Relaxed structures: Ba3PbO

In Ba3PbO, every Ba atom was replaced by Ca or Sr. Each began in the structure of Ba3PbO, and the atoms and the lattice relaxed within its symmetry.

Ba3PbO (Pm-3m), relaxed in PBEsol (VASP):
{"group": "Pm-3m", "cell": {"a": 5.411}, "sites": [["Ba", "3c", 0, 0.5, 0.5], ["O", "1b", 0.5, 0.5, 0.5], ["Pb", "1a", 0, 0, 0]]}

Ba3PbO (Pm-3m), relaxed in PBE (GPAW):
{"group": "Pm-3m", "cell": {"a": 5.538}, "sites": [["Ba", "3c", 0, 0.5, 0.5], ["O", "1b", 0.5, 0.5, 0.5], ["Pb", "1a", 0, 0, 0]]}

Ba3PbO (Pm-3m), relaxed in LAK (VASP):
{"group": "Pm-3m", "cell": {"a": 5.578}, "sites": [["Ba", "3c", 0, 0.5, 0.5], ["O", "1b", 0.5, 0.5, 0.5], ["Pb", "1a", 0, 0, 0]]}

Ca3PbO (Pm-3m), relaxed in PBEsol (VASP):
{"group": "Pm-3m", "cell": {"a": 4.803}, "sites": [["Ca", "3c", 0, 0.5, 0.5], ["O", "1b", 0.5, 0.5, 0.5], ["Pb", "1a", 0, 0, 0]]}

Ca3PbO (Pm-3m), relaxed in LAK (VASP):
{"group": "Pm-3m", "cell": {"a": 4.891}, "sites": [["Ca", "3c", 0, 0.5, 0.5], ["O", "1b", 0.5, 0.5, 0.5], ["Pb", "1a", 0, 0, 0]]}

Sr3PbO (Pm-3m), relaxed in LAK (VASP):
{"group": "Pm-3m", "cell": {"a": 5.234}, "sites": [["O", "1b", 0.5, 0.5, 0.5], ["Pb", "1a", 0, 0, 0], ["Sr", "3c", 0, 0.5, 0.5]]}

Ca3PbO (Pm-3m), held on the lattice of Ba3PbO, relaxed in PBEsol (VASP):
{"group": "Pm-3m", "cell": {"a": 5.411}, "sites": [["Ca", "3c", 0, 0.5, 0.5], ["O", "1b", 0.5, 0.5, 0.5], ["Pb", "1a", 0, 0, 0]]}

Ca3PbO (Pm-3m), held on the lattice of Ba3PbO, relaxed in PBE (GPAW):
{"group": "Pm-3m", "cell": {"a": 5.538}, "sites": [["Ca", "3c", 0, 0.5, 0.5], ["O", "1b", 0.5, 0.5, 0.5], ["Pb", "1a", 0, 0, 0]]}

Ca3PbO (Pm-3m), held on the lattice of Ba3PbO, relaxed in LAK (VASP):
{"group": "Pm-3m", "cell": {"a": 5.578}, "sites": [["Ca", "3c", 0, 0.5, 0.5], ["O", "1b", 0.5, 0.5, 0.5], ["Pb", "1a", 0, 0, 0]]}
